Relaxed structures: TaWMo2P4

In TaWMo2P4, every Mo atom was replaced by Cr, Nb or Re. Each began in the structure of TaWMo2P4, and the atoms and the lattice relaxed within its symmetry.

TaWMo2P4 (Amm2), relaxed in AM05 (VASP):
{"group": "Amm2", "cell": {"a": 3.208, "b": 6.417, "c": 11.171}, "sites": [["Mo", "2b", 0.5, 0, 0.2517], ["Mo", "2b", 0.5, 0, 0.7512], ["P", "4d", 0, 0.2483, 0.8314], ["P", "4e", 0.5, 0.2449, 0.0852], ["Ta", "2a", 0, 0, 0.4986], ["W", "2a", 0, 0, 0.9985]]}

TaWCr2P4 (Amm2), relaxed in PBEsol (GPAW):
{"group": "Amm2", "cell": {"a": 3.141, "b": 6.265, "c": 10.966}, "sites": [["Cr", "2b", 0.5, 0, 0.2521], ["Cr", "2b", 0.5, 0, 0.7519], ["P", "4d", 0, 0.248, 0.8249], ["P", "4e", 0.5, 0.2443, 0.0925], ["Ta", "2a", 0, 0, 0.4972], ["W", "2a", 0, 0, 0.9973]]}

TaWCr2P4 (Amm2), relaxed in AM05 (VASP):
{"group": "Amm2", "cell": {"a": 3.127, "b": 6.253, "c": 10.92}, "sites": [["Cr", "2b", 0.5, 0, 0.252], ["Cr", "2b", 0.5, 0, 0.7519], ["P", "4d", 0, 0.2481, 0.8249], ["P", "4e", 0.5, 0.2444, 0.0926], ["Ta", "2a", 0, 0, 0.4972], ["W", "2a", 0, 0, 0.9973]]}

TaWNb2P4 (Amm2), relaxed in PBEsol (GPAW):
{"group": "Amm2", "cell": {"a": 3.268, "b": 6.553, "c": 11.354}, "sites": [["Nb", "2b", 0.5, 0, 0.2514], ["Nb", "2b", 0.5, 0, 0.7495], ["P", "4d", 0, 0.2473, 0.8344], ["P", "4e", 0.5, 0.2445, 0.0825], ["Ta", "2a", 0, 0, 0.4993], ["W", "2a", 0, 0, 0.9994]]}

TaWNb2P4 (Amm2), relaxed in AM05 (VASP):
{"group": "Amm2", "cell": {"a": 3.261, "b": 6.553, "c": 11.33}, "sites": [["Nb", "2b", 0.5, 0, 0.2513], ["Nb", "2b", 0.5, 0, 0.7495], ["P", "4d", 0, 0.2473, 0.8351], ["P", "4e", 0.5, 0.2444, 0.0819], ["Ta", "2a", 0, 0, 0.4994], ["W", "2a", 0, 0, 0.9994]]}

TaWRe2P4 (Amm2), relaxed in PBEsol (GPAW):
{"group": "Amm2", "cell": {"a": 3.222, "b": 6.362, "c": 11.187}, "sites": [["P", "4d", 0, 0.2478, 0.8323], ["P", "4e", 0.5, 0.2454, 0.0845], ["Re", "2b", 0.5, 0, 0.2505], ["Re", "2b", 0.5, 0, 0.7493], ["Ta", "2a", 0, 0, 0.4997], ["W", "2a", 0, 0, 0.0001]]}

TaWRe2P4 (Amm2), relaxed in AM05 (VASP):
{"group": "Amm2", "cell": {"a": 3.211, "b": 6.351, "c": 11.15}, "sites": [["P", "4d", 0, 0.2479, 0.8326], ["P", "4e", 0.5, 0.2456, 0.0843], ["Re", "2b", 0.5, 0, 0.2503], ["Re", "2b", 0.5, 0, 0.7493], ["Ta", "2a", 0, 0, 0.4998], ["W", "2a", 0, 0, 0.0002]]}

TaWNb2P4 (Amm2), held on the lattice of TaWMo2P4, relaxed in r2SCAN (VASP):
{"group": "Amm2", "cell": {"a": 3.247, "b": 6.434, "c": 11.315}, "sites": [["Nb", "2b", 0.5, 0, 0.2512], ["Nb", "2b", 0.5, 0, 0.7492], ["P", "4d", 0, 0.2473, 0.8348], ["P", "4e", 0.5, 0.2445, 0.0823], ["Ta", "2a", 0, 0, 0.4993], ["W", "2a", 0, 0, 0.9995]]}

TaWNb2P4 (Amm2), held on the lattice of TaWMo2P4, relaxed in PBEsol (GPAW):
{"group": "Amm2", "cell": {"a": 3.222, "b": 6.43, "c": 11.22}, "sites": [["Nb", "2b", 0.5, 0, 0.2512], ["Nb", "2b", 0.5, 0, 0.7493], ["P", "4d", 0, 0.2475, 0.8343], ["P", "4e", 0.5, 0.2449, 0.0827], ["Ta", "2a", 0, 0, 0.4994], ["W", "2a", 0, 0, 0.9994]]}

TaWNb2P4 (Amm2), held on the lattice of TaWMo2P4, relaxed in AM05 (VASP):
{"group": "Amm2", "cell": {"a": 3.206, "b": 6.419, "c": 11.169}, "sites": [["Nb", "2b", 0.5, 0, 0.2511], ["Nb", "2b", 0.5, 0, 0.7493], ["P", "4d", 0, 0.2476, 0.8349], ["P", "4e", 0.5, 0.245, 0.0822], ["Ta", "2a", 0, 0, 0.4994], ["W", "2a", 0, 0, 0.9994]]}
